Relaxed structures: SrPd2SnAs

In SrPd2SnAs, one As atom in 6 was replaced by Si or Pb. All runs used one cell of 30 atoms, in which the atoms and the lattice relaxed.

SrPd2SnAs (Cmme), relaxed in r2SCAN:
{"group": "Cmme", "cell": {"a": 6.583, "b": 6.621, "c": 10.055}, "sites": [["As", "4b", 0.25, 0, 0.5], ["Pd", "4a", 0.25, 0, 0], ["Pd", "4g", 0, 0.25, 0.6045], ["Sn", "4g", 0, 0.25, 0.873], ["Sr", "4g", 0, 0.25, 0.2666]]}

SrPd2SnAs (Cmme), relaxed in PBEsol:
{"group": "Cmme", "cell": {"a": 6.479, "b": 6.526, "c": 10.077}, "sites": [["As", "4b", 0.25, 0, 0.5], ["Pd", "4a", 0.25, 0, 0], ["Pd", "4g", 0, 0.25, 0.6062], ["Sn", "4g", 0, 0.25, 0.8702], ["Sr", "4g", 0, 0.25, 0.2662]]}

SrPd2SnAs (Cmme), relaxed in r2SCAN+rVV10:
{"group": "Cmme", "cell": {"a": 6.535, "b": 6.599, "c": 10.014}, "sites": [["As", "4b", 0.25, 0, 0.5], ["Pd", "4a", 0.25, 0, 0], ["Pd", "4g", 0, 0.25, 0.6049], ["Sn", "4g", 0, 0.25, 0.8722], ["Sr", "4g", 0, 0.25, 0.2663]]}

SrPd2SnAs (Cmme), relaxed in HSE06:
{"group": "Cmme", "cell": {"a": 6.629, "b": 6.645, "c": 9.955}, "sites": [["As", "4b", 0.25, 0, 0.5], ["Pd", "4a", 0.25, 0, 0], ["Pd", "4g", 0, 0.25, 0.6045], ["Sn", "4g", 0, 0.25, 0.8775], ["Sr", "4g", 0, 0.25, 0.2675]]}

Si substituting for As in SrPd2SnAs (Cmme), 1 in 6, relaxed in r2SCAN:
{"group": "C222", "cell": {"a": 6.585, "b": 19.551, "c": 10.144}, "sites": [["As", "2c", 0, 0.5, 0.5], ["As", "4h", 0, 0.165, 0.5], ["As", "4h", 0, 0.3364, 0.5], ["Pd", "2a", 0, 0, 0], ["Pd", "2b", 0, 0.5, 0], ["Pd", "4g", 0, 0.1671, 0], ["Pd", "4g", 0, 0.3322, 0], ["Pd", "4k", 0.25, 0.25, 0.6029], ["Pd", "8l", 0.2379, 0.0778, 0.3958], ["Si", "2d", 0, 0, 0.5], ["Sn", "4k", 0.25, 0.25, 0.8694], ["Sn", "8l", 0.2496, 0.0837, 0.1281], ["Sr", "4k", 0.25, 0.25, 0.2697], ["Sr", "8l", 0.247, 0.4157, 0.7359]]}

Si substituting for As in SrPd2SnAs (Cmme), 1 in 6, relaxed in PBEsol:
{"group": "C222", "cell": {"a": 6.482, "b": 19.317, "c": 10.146}, "sites": [["As", "2c", 0, 0.5, 0.5], ["As", "4h", 0, 0.1653, 0.5], ["As", "4h", 0, 0.3363, 0.5], ["Pd", "2a", 0, 0, 0], ["Pd", "2b", 0, 0.5, 0], ["Pd", "4g", 0, 0.1674, 0], ["Pd", "4g", 0, 0.3321, 0], ["Pd", "4k", 0.25, 0.25, 0.6039], ["Pd", "8l", 0.2393, 0.0785, 0.3941], ["Si", "2d", 0, 0, 0.5], ["Sn", "4k", 0.25, 0.25, 0.8665], ["Sn", "8l", 0.2497, 0.0839, 0.1303], ["Sr", "4k", 0.25, 0.25, 0.2691], ["Sr", "8l", 0.2478, 0.4159, 0.7359]]}

Si substituting for As in SrPd2SnAs (Cmme), 1 in 6, relaxed in r2SCAN+rVV10:
{"group": "C222", "cell": {"a": 6.548, "b": 19.419, "c": 10.123}, "sites": [["As", "2c", 0, 0.5, 0.5], ["As", "4h", 0, 0.1649, 0.5], ["As", "4h", 0, 0.3364, 0.5], ["Pd", "2a", 0, 0, 0], ["Pd", "2b", 0, 0.5, 0], ["Pd", "4g", 0, 0.1672, 0], ["Pd", "4g", 0, 0.3323, 0], ["Pd", "4k", 0.25, 0.25, 0.6033], ["Pd", "8l", 0.2387, 0.078, 0.3952], ["Si", "2d", 0, 0, 0.5], ["Sn", "4k", 0.25, 0.25, 0.8683], ["Sn", "8l", 0.2495, 0.0838, 0.1292], ["Sr", "4k", 0.25, 0.25, 0.2697], ["Sr", "8l", 0.2471, 0.4157, 0.7359]]}

Si substituting for As in SrPd2SnAs (Cmme), 1 in 6, relaxed in HSE06:
{"group": "C222", "cell": {"a": 6.598, "b": 19.584, "c": 10.097}, "sites": [["As", "2c", 0, 0.5, 0.5], ["As", "4h", 0, 0.1651, 0.5], ["As", "4h", 0, 0.3366, 0.5], ["Pd", "2a", 0, 0, 0], ["Pd", "2b", 0, 0.5, 0], ["Pd", "4g", 0, 0.1666, 0], ["Pd", "4g", 0, 0.3327, 0], ["Pd", "4k", 0.25, 0.25, 0.6035], ["Pd", "8l", 0.2376, 0.0776, 0.3967], ["Si", "2d", 0, 0, 0.5], ["Sn", "4k", 0.25, 0.25, 0.8729], ["Sn", "8l", 0.2494, 0.0834, 0.1261], ["Sr", "4k", 0.25, 0.25, 0.2705], ["Sr", "8l", 0.2461, 0.4154, 0.7354]]}

Pb substituting for As in SrPd2SnAs (Cmme), 1 in 6, relaxed in r2SCAN:
{"group": "C222", "cell": {"a": 6.667, "b": 19.867, "c": 10.105}, "sites": [["As", "2c", 0, 0.5, 0.5], ["As", "4h", 0, 0.1642, 0.5], ["As", "4h", 0, 0.3302, 0.5], ["Pb", "2d", 0, 0, 0.5], ["Pd", "2a", 0, 0, 0], ["Pd", "2b", 0, 0.5, 0], ["Pd", "4g", 0, 0.1692, 0], ["Pd", "4g", 0, 0.3309, 0], ["Pd", "4k", 0.25, 0.25, 0.6007], ["Pd", "8l", 0.2307, 0.4121, 0.3842], ["Sn", "4k", 0.25, 0.25, 0.8702], ["Sn", "8l", 0.2482, 0.0843, 0.1211], ["Sr", "4k", 0.25, 0.25, 0.2652], ["Sr", "8l", 0.2418, 0.4141, 0.7394]]}

Pb substituting for As in SrPd2SnAs (Cmme), 1 in 6, relaxed in PBEsol:
{"group": "C222", "cell": {"a": 6.571, "b": 19.567, "c": 10.126}, "sites": [["As", "2c", 0, 0.5, 0.5], ["As", "4h", 0, 0.1646, 0.5], ["As", "4h", 0, 0.3301, 0.5], ["Pb", "2d", 0, 0, 0.5], ["Pd", "2a", 0, 0, 0], ["Pd", "2b", 0, 0.5, 0], ["Pd", "4g", 0, 0.1695, 0], ["Pd", "4g", 0, 0.3309, 0], ["Pd", "4k", 0.25, 0.25, 0.6028], ["Pd", "8l", 0.2305, 0.4119, 0.3839], ["Sn", "4k", 0.25, 0.25, 0.8671], ["Sn", "8l", 0.2479, 0.0844, 0.1238], ["Sr", "4k", 0.25, 0.25, 0.2646], ["Sr", "8l", 0.2428, 0.4144, 0.7405]]}

Pb substituting for As in SrPd2SnAs (Cmme), 1 in 6, relaxed in r2SCAN+rVV10:
{"group": "C222", "cell": {"a": 6.636, "b": 19.739, "c": 10.063}, "sites": [["As", "2c", 0, 0.5, 0.5], ["As", "4h", 0, 0.1643, 0.5], ["As", "4h", 0, 0.3303, 0.5], ["Pb", "2d", 0, 0, 0.5], ["Pd", "2a", 0, 0, 0], ["Pd", "2b", 0, 0.5, 0], ["Pd", "4g", 0, 0.1693, 0], ["Pd", "4g", 0, 0.3309, 0], ["Pd", "4k", 0.25, 0.25, 0.6012], ["Pd", "8l", 0.2313, 0.4121, 0.3842], ["Sn", "4k", 0.25, 0.25, 0.8692], ["Sn", "8l", 0.2481, 0.0843, 0.1217], ["Sr", "4k", 0.25, 0.25, 0.2649], ["Sr", "8l", 0.2423, 0.4143, 0.7397]]}

Pb substituting for As in SrPd2SnAs (Cmme), 1 in 6, relaxed in HSE06:
{"group": "C222", "cell": {"a": 6.705, "b": 20.012, "c": 9.982}, "sites": [["As", "2c", 0, 0.5, 0.5], ["As", "4h", 0, 0.1645, 0.5], ["As", "4h", 0, 0.3303, 0.5], ["Pb", "2d", 0, 0, 0.5], ["Pd", "2a", 0, 0, 0], ["Pd", "2b", 0, 0.5, 0], ["Pd", "4g", 0, 0.1691, 0], ["Pd", "4g", 0, 0.331, 0], ["Pd", "4k", 0.25, 0.25, 0.5996], ["Pd", "8l", 0.2301, 0.4118, 0.3832], ["Sn", "4k", 0.25, 0.25, 0.8748], ["Sn", "8l", 0.2481, 0.0842, 0.1165], ["Sr", "4k", 0.25, 0.25, 0.2656], ["Sr", "8l", 0.2403, 0.4135, 0.7379]]}
